Relaxed structures from a DFT study of interstitial Si in Ta3N5 (Cmcm)

They can include metastable forms and reference structures, such as a clean host or a free molecule. Learned potentials proposed many of the starting structures, and made any amorphous part.

A periodic cell (N100SiTa60), relaxed in r2SCAN:
161
Lattice="5.8084 -5.1308 10.2984 5.8084 -5.1308 -10.2984 13.553 5.1308 0" pbc="T T T"
Ta 15.498 -1.371 -9.68
N 13.567 -1.972 -9.547
N 5.789 -4.657 -9.095
Si 8.409 -5.018 -7.727
Ta 13.554 -3.103 -7.724
Ta 9.626 -2.86 -7.727
N 11.646 -2.368 -7.723
N 15.494 -2.423 -7.723
N 5.791 -4.657 -6.352
N 9.675 -4.612 -6.397
N 13.552 -4.643 -6.378
N 15.504 0.477 -6.376
N 5.817 -1.991 -5.886
N 13.565 -1.972 -5.9
N 17.425 -1.984 -5.901
N 21.278 -2.035 -5.866
N 9.675 -1.901 -5.896
Ta 9.676 -6.534 -5.782
Ta 11.64 -1.352 -5.767
Ta 15.496 -1.371 -5.766
Ta 19.351 -1.384 -5.751
Ta 7.725 -1.316 -5.743
Ta 5.818 -3.772 -4.52
Ta 9.69 -3.763 -4.507
Ta 13.558 -3.765 -4.534
Ta 17.424 -3.769 -4.528
Ta 15.506 1.36 -4.532
N 3.883 -3.168 -4.376
N 11.614 -3.159 -4.402
N 15.49 -3.167 -4.384
N 19.359 -3.179 -4.371
N 7.754 -3.149 -4.383
N 13.57 1.968 -4.391
N 9.67 -5.623 -3.943
N 13.557 -5.617 -3.934
N 7.734 -0.453 -3.892
N 11.637 -0.475 -3.921
N 15.503 -0.488 -3.924
N 19.382 -0.494 -3.909
N 11.624 -7.836 -2.584
Ta 9.691 -7.153 -2.58
Ta 13.556 -7.146 -2.579
N 5.815 -2.705 -2.564
N 9.684 -2.714 -2.588
N 13.553 -2.688 -2.582
N 17.433 -2.702 -2.57
N 21.312 -2.715 -2.578
Ta 3.882 -2.022 -2.565
Ta 7.748 -2.015 -2.57
Ta 11.622 -2.013 -2.579
Ta 15.502 -2.021 -2.573
Ta 19.373 -2.027 -2.571
N 11.624 2.429 -2.579
N 15.503 2.415 -2.57
Ta 13.565 3.103 -2.578
N 13.538 -5.584 -1.259
N 9.691 -5.62 -1.231
N 17.447 -5.605 -1.227
N 21.312 -5.618 -1.224
N 3.853 -0.493 -1.202
N 7.749 -0.486 -1.215
N 11.602 -0.486 -1.23
N 15.515 -0.498 -1.227
N 19.364 -0.488 -1.225
N 9.692 -8.3 -0.772
N 13.563 -8.278 -0.764
N 7.75 -3.159 -0.758
N 11.61 -3.153 -0.768
N 15.495 -3.17 -0.764
N 19.378 -3.163 -0.757
N 9.681 1.964 -0.765
N 13.548 1.952 -0.779
N 3.883 -3.156 -0.738
Ta 11.627 -8.903 -0.629
Ta 5.82 -3.772 -0.613
Ta 9.684 -3.768 -0.614
Ta 17.436 -3.753 -0.62
Ta 21.314 -3.77 -0.617
Ta 13.55 -3.74 -0.635
Ta 7.749 1.366 -0.615
Ta 11.614 1.362 -0.621
Ta 15.488 1.365 -0.627
Ta 9.7 -6.513 0.615
Ta 17.451 -6.483 0.618
Ta 13.533 -6.447 0.594
Ta 3.863 -1.4 0.645
Ta 7.746 -1.367 0.632
Ta 11.613 -1.368 0.618
Ta 15.492 -1.38 0.612
Ta 19.382 -1.383 0.618
Ta 13.543 3.747 0.601
N 11.626 -7.121 0.737
N 15.484 -7.028 0.746
N 15.467 3.091 0.714
N 5.807 -1.969 0.785
N 9.681 -1.977 0.759
N 13.552 -1.954 0.753
N 17.44 -1.966 0.761
N 21.322 -1.981 0.765
N 11.617 3.146 0.753
N 5.864 -4.666 1.22
N 9.696 -4.658 1.223
N 21.313 -4.653 1.228
N 13.529 -4.607 1.211
N 17.45 -4.636 1.226
N 3.878 0.525 1.249
N 7.744 0.488 1.229
N 11.614 0.481 1.225
N 15.443 0.459 1.223
Ta 11.693 -8.238 2.575
N 9.735 -7.589 2.575
N 13.514 -7.24 2.574
Ta 5.82 -3.152 2.574
Ta 9.684 -3.119 2.574
Ta 13.549 -3.09 2.575
Ta 17.439 -3.1 2.575
Ta 21.331 -3.118 2.575
N 3.877 -2.648 2.574
N 7.77 -2.429 2.575
N 11.616 -2.415 2.575
N 15.495 -2.432 2.575
N 19.385 -2.437 2.575
Ta 11.62 2.015 2.575
Ta 15.474 1.965 2.575
N 13.545 2.712 2.575
N 5.864 -4.666 3.93
N 9.696 -4.658 3.927
N 13.53 -4.607 3.939
N 17.449 -4.637 3.924
N 11.615 0.481 3.925
N 15.447 0.46 3.927
N 5.808 -1.97 4.364
N 9.681 -1.977 4.39
N 13.551 -1.953 4.397
N 17.439 -1.965 4.388
N 21.321 -1.981 4.385
Ta 9.7 -6.513 4.537
Ta 7.746 -1.368 4.518
Ta 11.613 -1.368 4.532
Ta 15.492 -1.38 4.538
Ta 19.381 -1.383 4.532
Ta 5.822 -3.773 5.762
Ta 9.685 -3.77 5.762
Ta 17.437 -3.754 5.769
Ta 13.552 -3.738 5.784
Ta 15.489 1.365 5.777
N 3.885 -3.155 5.889
N 7.751 -3.16 5.907
N 11.611 -3.153 5.918
N 15.496 -3.169 5.913
N 9.692 -5.62 6.382
N 11.602 -0.485 6.38
N 15.516 -0.496 6.378
N 19.364 -0.488 6.375
N 9.684 -2.714 7.738
N 13.554 -2.688 7.731
Ta 11.623 -2.012 7.728
Ta 15.502 -2.02 7.724
N 19.382 -0.494 9.059
N 11.615 -3.159 9.551
Ta 9.691 -3.763 9.652

A periodic cell (N100SiTa60, charge +3, atomic moments summing to 0.6 μB), relaxed in r2SCAN:
161
Lattice="5.8084 -5.1308 10.2984 5.8084 -5.1308 -10.2984 13.553 5.1308 0" pbc="T T T"
Ta 15.5 -1.369 -9.684
N 13.566 -1.973 -9.54
N 5.812 -4.642 -9.08
Ta 9.698 -3.121 -7.744
Ta 13.565 -3.114 -7.722
N 11.639 -2.426 -7.73
N 15.503 -2.418 -7.727
N 13.577 -4.653 -6.374
N 9.701 -4.631 -6.356
N 15.484 0.5 -6.359
N 5.816 -4.577 -6.336
N 13.582 -1.98 -5.91
N 17.439 -1.954 -5.917
N 21.3 -1.952 -5.915
N 9.747 -1.943 -5.922
Ta 9.684 -6.495 -5.771
Ta 11.681 -1.355 -5.77
Ta 15.511 -1.364 -5.778
Ta 19.368 -1.354 -5.791
Ta 7.897 -1.467 -5.635
Ta 5.814 -3.789 -4.494
Ta 9.735 -3.785 -4.51
Ta 13.58 -3.767 -4.531
Ta 17.439 -3.754 -4.536
Ta 15.45 1.345 -4.512
N 11.637 -3.167 -4.388
N 3.883 -3.11 -4.433
N 7.746 -3.11 -4.428
N 15.507 -3.149 -4.391
N 19.366 -3.103 -4.403
N 13.549 1.971 -4.394
N 9.681 -5.61 -3.908
N 13.571 -5.617 -3.922
N 7.93 -0.457 -3.914
N 11.645 -0.485 -3.924
N 15.503 -0.482 -3.915
N 19.366 -0.451 -3.907
N 11.618 -7.829 -2.572
Ta 9.676 -7.152 -2.565
Ta 13.537 -7.135 -2.566
N 5.813 -2.65 -2.585
N 9.684 -2.712 -2.575
N 13.56 -2.709 -2.572
N 17.433 -2.699 -2.574
N 21.297 -2.701 -2.573
Ta 11.631 -2.016 -2.571
Ta 15.503 -2.023 -2.57
Ta 19.365 -2.017 -2.556
N 11.623 2.444 -2.583
N 15.497 2.428 -2.585
Ta 13.562 3.127 -2.58
Ta 3.869 -1.985 -2.527
Ta 7.76 -1.988 -2.525
N 9.681 -5.614 -1.214
N 13.553 -5.613 -1.216
N 17.435 -5.603 -1.222
N 21.312 -5.607 -1.23
N 3.898 -0.468 -1.22
N 7.723 -0.468 -1.221
N 11.618 -0.475 -1.232
N 15.497 -0.476 -1.23
N 19.362 -0.472 -1.228
N 9.683 -8.284 -0.754
N 13.565 -8.282 -0.756
N 7.746 -3.15 -0.763
N 11.619 -3.159 -0.755
N 15.493 -3.156 -0.76
N 3.875 -3.147 -0.765
N 19.365 -3.15 -0.76
N 9.684 1.979 -0.77
N 13.557 1.983 -0.769
Ta 11.624 -8.885 -0.638
Ta 5.81 -3.758 -0.617
Ta 9.687 -3.765 -0.635
Ta 13.561 -3.76 -0.638
Ta 17.429 -3.752 -0.619
Ta 21.3 -3.758 -0.625
Ta 7.75 1.389 -0.6
Ta 11.621 1.381 -0.627
Ta 15.487 1.377 -0.623
Ta 9.668 -6.502 0.627
Ta 13.573 -6.501 0.63
Ta 17.443 -6.491 0.627
Ta 3.868 -1.369 0.628
Ta 7.721 -1.356 0.619
Ta 19.359 -1.359 0.62
Ta 11.618 -1.343 0.609
Ta 15.511 -1.349 0.603
Ta 13.556 3.764 0.604
N 11.622 -7.095 0.735
N 15.505 -7.097 0.76
N 5.804 -1.962 0.762
N 9.676 -1.953 0.757
N 13.557 -1.954 0.754
N 17.426 -1.961 0.755
N 21.294 -1.965 0.756
N 11.625 3.165 0.753
N 15.491 3.163 0.754
N 5.808 -4.635 1.219
N 9.637 -4.634 1.24
N 13.606 -4.634 1.239
N 17.432 -4.64 1.224
N 21.292 -4.647 1.221
N 3.873 0.485 1.228
N 7.748 0.487 1.227
N 11.622 0.497 1.219
N 15.492 0.493 1.222
Ta 11.619 -8.251 2.511
Ta 9.666 -3.053 2.504
Ta 13.571 -3.053 2.501
Ta 21.287 -3.126 2.545
N 9.67 -7.578 2.59
N 13.574 -7.572 2.59
Ta 5.793 -3.106 2.573
Ta 17.432 -3.112 2.564
N 3.868 -2.413 2.576
N 7.743 -2.437 2.571
N 11.618 -2.373 2.562
N 15.488 -2.436 2.568
N 19.353 -2.421 2.566
Ta 11.621 2.025 2.57
Ta 15.482 2.026 2.571
N 13.557 2.735 2.575
Si 11.621 -5.279 3.468
N 10.074 -4.663 3.934
N 13.168 -4.663 3.936
N 5.778 -4.635 3.918
N 17.453 -4.64 3.923
N 11.625 0.485 3.919
N 15.465 0.493 3.92
N 11.622 -6.866 4.281
N 5.813 -1.963 4.386
N 9.683 -2.027 4.396
N 13.549 -2.025 4.394
N 17.4 -1.967 4.383
N 21.239 -1.939 4.373
Ta 7.746 -1.37 4.535
Ta 11.617 -1.367 4.528
Ta 15.474 -1.357 4.53
Ta 19.303 -1.35 4.525
Ta 9.534 -6.598 4.66
Ta 5.798 -3.753 5.764
Ta 17.424 -3.766 5.769
Ta 9.681 -3.705 5.849
Ta 15.486 1.385 5.762
Ta 13.557 -3.705 5.85
N 7.74 -3.161 5.903
N 15.492 -3.156 5.899
N 3.867 -3.141 5.909
N 11.619 -3.138 5.95
N 9.506 -5.587 6.381
N 11.633 -0.471 6.371
N 15.474 -0.471 6.367
N 19.333 -0.475 6.367
N 9.681 -2.706 7.716
N 13.561 -2.703 7.714
Ta 11.625 -1.991 7.737
Ta 15.518 -1.995 7.725
N 19.377 -0.474 9.065
N 11.624 -3.148 9.534
Ta 9.691 -3.749 9.696

A periodic cell (N50SiTa30, charge +4), relaxed in HSE06:
81
Lattice="0 -10.2616 0 0 0 10.2984 -9.6807 -5.1308 0" pbc="T T T"
Ta -7.764 -11.734 0.577
Ta -3.847 -11.73 0.567
Ta -9.67 -6.481 0.614
Ta -1.944 -6.483 0.621
Ta -5.804 -6.431 0.637
N -5.807 -12.311 0.734
N -9.674 -12.23 0.773
N -7.781 -7.132 0.778
N -3.844 -7.12 0.775
N -1.946 -1.977 0.777
Si -5.812 -9.192 1.079
N -9.668 -14.898 1.216
N -7.386 -9.822 1.199
N -4.239 -9.824 1.197
N -5.812 -4.641 1.246
N -1.965 -4.637 1.215
N -5.81 -7.92 2.314
Ta -9.654 -13.385 2.581
N -7.736 -12.67 2.579
N -1.885 -7.572 2.58
Ta -5.82 -3.114 2.588
Ta -1.985 -3.123 2.582
N -3.893 -2.409 2.586
N -0.062 -2.437 2.59
Ta -7.9 -8.226 2.661
Ta -3.733 -8.228 2.661
N -7.871 -9.777 3.931
N -3.734 -9.776 3.933
N -0.01 -9.769 3.942
N -1.919 -4.639 3.941
N -5.81 -4.646 3.955
N -7.707 -7.077 4.296
N -3.917 -7.079 4.295
N -5.816 -12.252 4.407
N -0.012 -7.101 4.398
N -1.935 -1.971 4.4
Ta -7.763 -11.643 4.53
Ta -3.861 -11.647 4.526
Ta -0.026 -1.343 4.546
Ta -1.918 -6.469 4.55
Ta -5.812 -6.439 4.648
Ta -7.731 -8.902 5.751
Ta -3.879 -8.903 5.752
Ta -0.016 -8.861 5.766
Ta -5.809 -3.684 5.768
Ta -1.916 -3.731 5.769
N -7.753 -13.389 5.915
N -9.643 -8.256 5.923
N -5.805 -8.258 5.92
N -1.966 -8.259 5.93
N -3.857 -3.124 5.91
N -7.677 -10.724 6.362
N -3.953 -10.725 6.362
N -5.805 -5.607 6.405
N -1.942 -5.593 6.367
N -0.005 -0.461 6.367
N -5.803 -12.961 7.728
N -9.679 -12.93 7.721
Ta -7.748 -12.24 7.7
Ta -3.845 -12.241 7.694
Ta -5.8 -7.103 7.736
Ta -1.888 -7.104 7.708
N -1.925 -2.669 7.716
Ta -0.027 -1.973 7.7
N -7.71 -7.848 7.784
N -3.899 -7.845 7.784
N -7.919 -10.744 9.088
N -3.682 -10.744 9.086
N -5.81 -5.65 9.113
N -9.649 -5.61 9.081
N -1.944 -5.609 9.08
N -7.734 -13.383 9.534
Ta -7.876 -8.868 9.543
Ta -3.747 -8.87 9.543
N -1.89 -8.28 9.54
N -3.878 -3.121 9.528
N -0.045 -3.15 9.536
Ta -9.662 -14.031 9.68
N -5.805 -8.441 9.743
Ta -1.959 -3.77 9.68
Ta -5.812 -3.726 9.658

A periodic cell (N50SiTa30, charge +3, net moment 1 μB), relaxed in HSE06:
81
Lattice="0 -10.2616 0 0 0 10.2984 -9.6807 -5.1308 0" pbc="T T T"
Ta -7.731 -11.633 0.644
Ta -3.886 -11.623 0.605
Ta -9.678 -6.473 0.606
Ta -5.787 -6.488 0.601
Ta -1.943 -6.5 0.644
N -0.002 -7.1 0.741
N -5.808 -12.238 0.758
N -7.744 -7.088 0.757
N -3.873 -7.104 0.76
N -1.936 -1.959 0.757
N -7.697 -9.761 1.237
N -3.889 -9.775 1.21
N -0.004 -9.759 1.209
N -5.802 -4.645 1.211
N -1.984 -4.63 1.237
Ta -3.881 -8.261 2.546
Ta -7.738 -8.184 2.5
Ta -0.013 -8.25 2.512
Ta -5.823 -3.13 2.545
Ta -1.959 -3.056 2.5
N -7.734 -12.701 2.582
N -5.824 -7.573 2.571
N -1.954 -7.579 2.587
N -3.865 -2.43 2.563
N -0.004 -2.342 2.57
Si 0.001 -5.265 3.453
N -8.134 -9.785 3.944
N -3.853 -9.766 3.946
N -1.545 -4.654 3.941
N -5.815 -4.637 3.945
N -9.669 -14.841 3.968
N 0 -6.858 4.262
N -5.759 -12.216 4.371
N -7.761 -7.153 4.386
N -3.926 -7.081 4.375
N -1.927 -2.023 4.383
Ta -3.831 -11.623 4.527
Ta -5.851 -6.492 4.528
Ta -0.001 -1.361 4.507
Ta -7.604 -11.724 4.665
Ta -2.077 -6.595 4.663
Ta -9.679 -14.061 5.8
Ta -3.904 -8.911 5.785
Ta -7.751 -8.83 5.85
Ta -5.774 -3.78 5.781
Ta -1.926 -3.7 5.848
N -7.751 -13.36 5.875
N -5.812 -8.283 5.901
N -9.676 -8.205 5.939
N -1.918 -8.232 5.868
N -3.859 -3.148 5.901
N -7.579 -10.707 6.374
N -3.845 -10.742 6.371
N -5.844 -5.61 6.37
N -2.094 -5.578 6.371
N -0.007 -0.449 6.389
N -5.804 -12.959 7.716
N -9.672 -12.909 7.723
Ta -3.879 -12.263 7.739
N -7.736 -7.836 7.717
N -3.858 -7.824 7.708
Ta -5.771 -7.132 7.739
N -1.93 -2.711 7.718
Ta -7.725 -12.233 7.773
Ta -9.666 -7.126 7.758
Ta -1.925 -7.1 7.775
N -7.761 -10.73 9.097
N -3.87 -10.736 9.073
N -9.674 -5.587 9.075
N -5.791 -5.605 9.073
N -1.905 -5.599 9.098
N -7.734 -13.392 9.534
N -9.674 -8.262 9.539
N -5.806 -8.274 9.526
N -1.938 -8.261 9.53
N -3.865 -3.143 9.533
Ta -9.678 -13.989 9.663
Ta -7.739 -8.882 9.687
Ta -3.877 -8.884 9.673
Ta -5.799 -3.75 9.671
Ta -1.937 -3.748 9.685

A periodic cell (N50SiTa30, charge +2), relaxed in HSE06:
81
Lattice="0 -10.2616 0 0 0 10.2984 -9.6807 -5.1308 0" pbc="T T T"
Ta -7.737 -11.626 0.649
Ta -3.879 -11.617 0.606
Ta -5.794 -6.484 0.604
Ta -1.933 -6.492 0.648
Ta -9.679 -6.441 0.626
N -0.001 -7.132 0.653
N -5.806 -12.235 0.757
N -7.748 -7.083 0.768
N -3.875 -7.102 0.763
N -1.934 -1.954 0.764
N -7.663 -9.754 1.224
N -3.891 -9.771 1.217
N -0.001 -9.732 1.215
N -5.802 -4.642 1.218
N -2.009 -4.623 1.226
Ta -7.746 -8.195 2.51
Ta -0.015 -8.151 2.522
Ta -1.952 -3.067 2.511
N -7.725 -12.675 2.585
Ta -3.882 -8.247 2.553
N -5.828 -7.578 2.576
N -1.961 -7.565 2.586
Ta -5.824 -3.116 2.551
N -3.864 -2.434 2.568
N -0.006 -2.335 2.57
Si 0 -5.37 3.293
N -8.144 -9.813 3.939
N -3.856 -9.767 3.947
N -1.541 -4.683 3.932
N -5.82 -4.636 3.945
N -9.671 -14.833 3.952
N -5.767 -12.221 4.382
N -7.762 -7.148 4.381
N -3.919 -7.08 4.382
N 0 -6.911 4.354
N -1.926 -2.022 4.381
Ta -3.837 -11.626 4.526
Ta -5.847 -6.491 4.53
Ta 0.001 -1.342 4.499
Ta -7.628 -11.707 4.688
Ta -2.06 -6.576 4.691
Ta -9.679 -14.04 5.769
Ta -3.907 -8.907 5.785
Ta -7.764 -8.844 5.822
Ta -5.769 -3.774 5.782
Ta -1.906 -3.711 5.82
N -7.737 -13.369 5.905
N -5.821 -8.285 5.898
N -9.675 -8.21 5.935
N -1.93 -8.243 5.896
N -3.849 -3.151 5.899
N -7.589 -10.707 6.398
N -3.849 -10.743 6.37
N -5.835 -5.611 6.37
N -2.083 -5.577 6.395
N 0 -0.44 6.377
N -5.789 -12.962 7.721
N -9.673 -12.902 7.731
Ta -3.866 -12.266 7.734
N -7.74 -7.836 7.711
N -3.872 -7.827 7.711
Ta -5.78 -7.136 7.735
N -1.926 -2.714 7.714
Ta -7.721 -12.251 7.784
Ta -9.664 -7.124 7.758
Ta -1.929 -7.117 7.785
N -7.757 -10.732 9.099
N -3.87 -10.736 9.074
N -9.676 -5.598 9.077
N -5.789 -5.605 9.076
N -1.913 -5.601 9.101
N -7.722 -13.404 9.532
N -9.673 -8.267 9.538
N -5.811 -8.267 9.528
N -1.952 -8.273 9.527
N -3.86 -3.137 9.537
Ta -9.68 -13.982 9.651
Ta -7.743 -8.881 9.687
Ta -3.885 -8.885 9.681
Ta -5.792 -3.748 9.676
Ta -1.932 -3.745 9.682

A periodic cell (N50SiTa30), relaxed in HSE06:
81
Lattice="0 -10.2616 0 0 0 10.2984 -9.6807 -5.1308 0" pbc="T T T"
Ta -7.772 -11.6 0.586
Ta -3.854 -11.642 0.604
Ta -5.816 -6.546 0.64
Ta -1.928 -6.525 0.626
Ta -0.017 -1.39 0.589
N -5.821 -12.185 0.74
N -7.775 -7.157 0.696
N -0.002 -7.137 0.726
N -1.941 -2.008 0.744
N -3.874 -7.113 0.789
N -7.809 -9.764 1.196
N -3.818 -9.8 1.201
N -0.03 -9.797 1.19
N -1.939 -4.666 1.212
N -5.838 -4.623 1.242
Ta -9.624 -13.386 2.566
Ta -5.888 -13.15 2.559
N -7.795 -12.403 2.561
Ta -7.777 -8.276 2.568
Ta -3.866 -8.293 2.562
N -5.799 -7.804 2.567
N -1.873 -7.581 2.565
Si -7.113 -5.073 2.569
Ta -1.95 -3.127 2.565
N -3.862 -2.403 2.568
N -0.021 -2.423 2.568
N -7.829 -9.765 3.937
N -3.814 -9.802 3.937
N -0.036 -9.8 3.943
N -1.93 -4.668 3.922
N -5.842 -4.64 3.899
N -3.871 -7.117 4.345
N -5.826 -12.195 4.39
N -7.768 -7.16 4.437
N -0.001 -7.141 4.407
N -1.943 -2.011 4.392
Ta -3.861 -11.646 4.528
Ta -5.809 -6.557 4.521
Ta -1.928 -6.525 4.512
Ta -0.018 -1.391 4.542
Ta -7.774 -11.597 4.55
Ta -7.761 -8.874 5.781
Ta -3.862 -8.909 5.758
Ta -0.002 -8.905 5.763
Ta -5.812 -3.777 5.768
Ta -1.949 -3.786 5.754
N -7.738 -13.431 5.918
N -5.796 -8.277 5.891
N -1.938 -8.297 5.912
N -3.886 -3.169 5.899
N -0.018 -3.178 5.933
N -5.799 -5.631 6.35
N -3.886 -10.753 6.368
N -7.721 -10.738 6.378
N -1.949 -5.633 6.357
N -0.007 -0.498 6.368
N -5.805 -12.996 7.718
Ta -7.737 -12.282 7.719
Ta -3.862 -12.279 7.715
N -7.734 -7.823 7.716
N -3.872 -7.846 7.721
N 0.001 -7.83 7.718
Ta -1.928 -7.154 7.718
Ta -5.788 -7.147 7.721
N -1.955 -2.705 7.715
Ta -0.009 -2.028 7.716
N -7.754 -10.735 9.047
N -3.877 -10.751 9.064
N -5.798 -5.631 9.095
N -1.94 -5.63 9.075
N -0.012 -0.495 9.059
N -7.737 -13.425 9.519
N -5.799 -8.277 9.547
N -1.94 -8.294 9.526
N -3.884 -3.167 9.533
N -0.02 -3.172 9.502
Ta -7.758 -8.875 9.656
Ta -3.867 -8.902 9.672
Ta -0.008 -8.903 9.666
Ta -5.809 -3.774 9.653
Ta -1.949 -3.785 9.674

A periodic cell (N50SiTa30, charge +1, net moment 1 μB), relaxed in HSE06:
81
Lattice="0 -10.2616 0 0 0 10.2984 -9.6807 -5.1308 0" pbc="T T T"
Ta -7.734 -11.622 0.641
Ta -3.876 -11.618 0.61
Ta -5.796 -6.492 0.606
Ta -1.933 -6.492 0.643
Ta -9.677 -6.445 0.62
N -9.676 -12.259 0.655
N -5.807 -12.235 0.757
N -7.749 -7.082 0.761
N -3.87 -7.099 0.766
N -1.938 -1.955 0.759
N -7.669 -9.752 1.226
N -3.885 -9.772 1.219
N -0.003 -9.733 1.214
N -5.796 -4.645 1.218
N -2.006 -4.622 1.233
Ta -7.751 -8.193 2.513
Ta -0.007 -8.15 2.517
Ta -1.947 -3.064 2.519
N -7.72 -12.676 2.58
Ta -3.882 -8.245 2.556
N -5.825 -7.583 2.568
N -1.951 -7.556 2.585
Ta -5.816 -3.116 2.557
N -3.867 -2.43 2.57
N -0.009 -2.333 2.562
Si -9.678 -10.5 3.295
N -9.673 -14.834 3.947
N -8.134 -9.812 3.939
N -3.846 -9.763 3.947
N -1.543 -4.682 3.937
N -5.825 -4.64 3.943
N -9.669 -12.042 4.349
N -5.767 -12.223 4.385
N -7.762 -7.143 4.375
N -3.914 -7.075 4.372
N -1.929 -2.015 4.383
Ta -3.827 -11.615 4.53
Ta -9.675 -6.477 4.502
Ta -5.846 -6.502 4.523
Ta -7.623 -11.703 4.691
Ta -2.055 -6.592 4.688
Ta -9.679 -14.042 5.764
Ta -3.906 -8.893 5.792
Ta -7.759 -8.832 5.823
Ta -5.771 -3.781 5.78
Ta -1.905 -3.709 5.815
N -7.733 -13.372 5.906
N -5.823 -8.283 5.894
N -1.922 -8.243 5.9
N -3.854 -3.156 5.904
N -0.006 -3.076 5.939
N -7.598 -10.703 6.398
N -3.853 -10.739 6.373
N -5.83 -5.618 6.369
N -2.079 -5.58 6.394
N -0.001 -0.441 6.378
N -5.793 -12.966 7.72
N -9.671 -12.906 7.738
Ta -3.873 -12.266 7.729
N -7.751 -7.841 7.725
N -3.87 -7.829 7.73
Ta -5.789 -7.146 7.726
N -1.936 -2.717 7.725
Ta -7.729 -12.251 7.779
Ta -9.666 -7.13 7.752
Ta -1.938 -7.124 7.78
N -7.75 -10.728 9.094
N -3.872 -10.736 9.077
N -9.677 -5.598 9.073
N -5.801 -5.61 9.076
N -1.918 -5.6 9.097
N -7.722 -13.403 9.532
N -5.81 -8.269 9.543
N -1.947 -8.271 9.543
N -3.867 -3.139 9.535
N -0.001 -3.133 9.543
Ta -0.005 -8.853 9.647
Ta -7.744 -8.872 9.679
Ta -3.889 -8.879 9.675
Ta -5.795 -3.752 9.676
Ta -1.934 -3.742 9.68

A periodic cell (N50SiTa30, charge +1, net moment 1 μB), relaxed in HSE06:
81
Lattice="0 -10.2616 0 0 0 10.2984 -9.6807 -5.1308 0" pbc="T T T"
Ta -7.767 -11.611 0.606
Ta -3.846 -11.634 0.599
Ta -5.793 -6.584 0.554
Ta -1.925 -6.512 0.615
Ta -0.015 -1.387 0.583
N -7.759 -7.135 0.702
N -0.003 -7.124 0.742
N -1.938 -1.999 0.745
N -5.809 -12.217 0.753
N -3.867 -7.115 0.767
N -7.767 -9.764 1.204
N -3.848 -9.79 1.203
N -0.041 -9.792 1.19
N -1.94 -4.659 1.211
N -5.963 -4.653 1.263
Ta -9.677 -13.386 2.565
Ta -5.818 -13.191 2.559
N -7.774 -12.531 2.565
Ta -3.874 -8.269 2.563
Ta -7.769 -8.243 2.566
N -5.801 -7.646 2.568
N -1.911 -7.574 2.565
Si -7.218 -5.117 2.568
Ta -1.932 -3.13 2.566
N -3.853 -2.415 2.567
N -0.011 -2.438 2.567
N -7.775 -9.764 3.931
N -3.843 -9.791 3.935
N -0.036 -9.794 3.941
N -5.983 -4.666 3.88
N -1.932 -4.661 3.925
N -5.812 -12.226 4.379
N -7.753 -7.132 4.428
N -3.865 -7.117 4.365
N -0.003 -7.128 4.391
N -1.939 -2 4.39
Ta -7.766 -11.61 4.531
Ta -3.852 -11.638 4.534
Ta -1.926 -6.513 4.523
Ta -5.786 -6.597 4.604
Ta -0.016 -1.387 4.55
Ta -7.766 -8.892 5.774
Ta -3.844 -8.913 5.766
Ta -0.001 -8.902 5.762
Ta -5.824 -3.765 5.766
Ta -1.95 -3.777 5.758
N -7.742 -13.416 5.912
N -5.793 -8.275 5.901
N -1.932 -8.295 5.912
N -3.89 -3.169 5.896
N -0.01 -3.174 5.924
N -3.878 -10.757 6.369
N -7.732 -10.743 6.369
N -5.755 -5.616 6.364
N -1.945 -5.625 6.358
N -0.005 -0.495 6.367
N -9.678 -12.963 7.718
N -5.812 -13.013 7.717
Ta -7.743 -12.283 7.72
Ta -3.859 -12.293 7.715
N -7.729 -7.818 7.717
N -3.864 -7.849 7.72
Ta -9.676 -7.156 7.716
Ta -5.781 -7.149 7.722
Ta -1.923 -7.148 7.717
N -1.951 -2.706 7.715
N -3.869 -10.755 9.064
N -7.754 -10.741 9.06
N -5.764 -5.617 9.077
N -1.938 -5.625 9.073
N -0.002 -0.493 9.06
N -7.74 -13.411 9.525
N -5.796 -8.275 9.538
N -1.934 -8.292 9.526
N -3.889 -3.168 9.537
N -0.013 -3.17 9.51
Ta -7.765 -8.89 9.66
Ta -3.849 -8.905 9.663
Ta -0.005 -8.901 9.665
Ta -5.82 -3.762 9.657
Ta -1.95 -3.778 9.671
